Computed properties of NaCu2VSe4 (P-42m)

The starting structure is a calculated one, made by putting other elements into a structure from the Materials Project or the Crystallography Open Database and relaxing it with the learned potential PET-OMat.

Method
We optimised the atoms and lattice with plane-wave HSE06 in VASP, keeping the symmetry. For comparison we relaxed it with r2SCAN (VASP) and the machine-learned potential MACE-MPA-0.

Computing times, on virtual CPUs of a shared Intel Xeon server
Method | k-points | One run
HSE06 (VASP) | 3×3×3 | 6.5 min on 8 CPUs
r2SCAN (VASP) | 4×4×3 | 5.5 min on 1 CPU
SCAN (VASP) | 4×4×3 | 3.9 min on 4 CPUs
PBE0 (VASP) | 3×3×2 | 3.9 min on 4 CPUs
MACE-MPA-0 | n/a | under 1 s on 1 CPU
One run is the wall time to compute the 8-atom cell from scratch, at fixed geometry with those k-points, plus any analysis of its bands, orbitals and charges, which differs between methods. Semilocal runs correct the energies, forces and stresses of HSE06 (VASP) for a coarse k-mesh, and a single run's time leaves them out.

A machine-learned potential finds that this structure, once disturbed, distorts and gains at least 11 meV per atom. The HSE06 k-mesh is coarse, which can put its gap about 0.05 eV off.

Structure
The crystal is tetragonal (P-42m). Its primitive cell in JSON:
{"lattice_angstrom": [[5.6404, 0.0, 0.0], [0.0, 5.6404, 0.0], [0.0, 0.0, 7.1551]], "species": ["Na", "V", "Cu", "Cu", "Se", "Se", "Se", "Se"], "fractional": [[0.0, 0.0, 0.0], [0.0, 0.0, 0.5], [0.5, 0.0, 0.5], [0.0, 0.5, 0.5], [0.2342, 0.2342, 0.3112], [0.2342, 0.7658, 0.6888], [0.7658, 0.7658, 0.3112], [0.7658, 0.2342, 0.6888]]}

Stability
At 0 K, MACE-MPA-0 finds almost no stiffness against one strain.

Properties
Band gap (eV): HSE06 gives 1.68, r2SCAN gives 0.89
Formation energy (eV/atom): HSE06 gives −0.754, r2SCAN gives −0.738, MACE-MPA-0 gives −0.627
Volume per atom (Å³): HSE06 gives 28.45, r2SCAN gives 27.50, MACE-MPA-0 gives 28.40

In HSE06 the gap is indirect; the conduction edge is mainly V d. PBE0 typically makes a semiconductor's gap 0.5 eV too wide. The hybrid PBE0 in the program VASP disagrees on the band gap, giving 2.43 eV.